Computed properties of YZnNi4 (Cmmm)

This crystal was built from YNi5 (P6/mmm) by replacing 20% of the Ni by Co in an ordered pattern, then replacing Co by Zn.

The geometry is from PBEsol (VASP, 500 eV cutoff) under symmetry constraints. Values from the machine-learned potential MACE-MPA-0 follow a separate relaxation.

Computing times, on virtual CPUs of a shared server
Method | k-points | One run
PBEsol (VASP) | 9×9×9 | 1.7 min on 2 CPUs
r2SCAN (VASP) | 9×9×9 | 3.9 min on 4 CPUs
MACE-MPA-0 | n/a | under 1 s on 1 CPU
One run is the wall time to compute the 6-atom cell from scratch, at fixed geometry with those k-points, plus any analysis of its bands, orbitals and charges, which differs between methods.

The density of states is a broadened average over interpolated bands, and can be 20% or more from the value at the Fermi level itself. The properties listed below are for a state with no moment on Ni.

The crystal is orthorhombic (Cmmm). Its primitive cell in fractional coordinates:
a, b, c = 4.87, 4.85, 3.961 Å; α, β, γ = 90°, 90°, 119.86°
Zn 0 0.5 0.5
Ni 0.351 0.6755 0
Ni 0.649 0.3245 0
Ni 0.5 0 0.5
Ni 0.5 0.5 0.5
Y 0 0 0

Property | PBEsol | MACE-MPA-0
Formation energy (eV/atom) | −0.392 | −0.372
Volume per atom (Å³) | 13.52 | 14.14
Bulk modulus (GPa) | n/a | 130
Density of states at E_F (states/eV per atom) | 0.66 | n/a
Highest phonon at Γ (cm⁻¹) | n/a | 282

It has no band gap in PBEsol, and the states at the Fermi level are mainly Ni d.

At 0 K, local-orbital PBE in the program SIESTA finds no imaginary vibration at the zone centre.